Relaxed structures: NaInSe2

A uniaxial stress strained NaInSe2 along [1-100]. Positive strain is tensile. The atoms and the rest of the lattice relaxed, so that the only stress is the imposed one.

NaInSe2 (R-3m), -1.2% uniaxial strain along [1-100], relaxed in PBEsol (VASP):
{"group": "C2/m", "cell": {"a": 6.798, "b": 3.987, "c": 7.355, "beta": 108.15}, "sites": [["In", "2a", 0, 0, 0], ["Na", "2d", 0, 0.5, 0.5], ["Se", "4i", 0.2412, 0.5, 0.2211]]}

NaInSe2 (R-3m), +1.2% uniaxial strain along [1-100], relaxed in PBEsol (VASP):
{"group": "C2/m", "cell": {"a": 6.963, "b": 3.959, "c": 7.317, "beta": 108.32}, "sites": [["In", "2a", 0, 0, 0], ["Na", "2d", 0, 0.5, 0.5], ["Se", "4i", 0.2393, 0.5, 0.2208]]}

NaInSe2 (R-3m), +2.4% uniaxial strain along [1-100], relaxed in PBEsol (VASP):
{"group": "C2/m", "cell": {"a": 7.045, "b": 3.947, "c": 7.299, "beta": 108.46}, "sites": [["In", "2a", 0, 0, 0], ["Na", "2d", 0, 0.5, 0.5], ["Se", "4i", 0.2382, 0.5, 0.2207]]}

NaInSe2 (R-3m), +2.4% uniaxial strain along [1-100], other dimensions held, relaxed in PBEsol (VASP):
{"group": "C2/m", "cell": {"a": 7.045, "b": 3.972, "c": 7.353, "beta": 108.63}, "sites": [["In", "2a", 0, 0, 0], ["Na", "2d", 0, 0.5, 0.5], ["Se", "4i", 0.2387, 0.5, 0.2193]]}
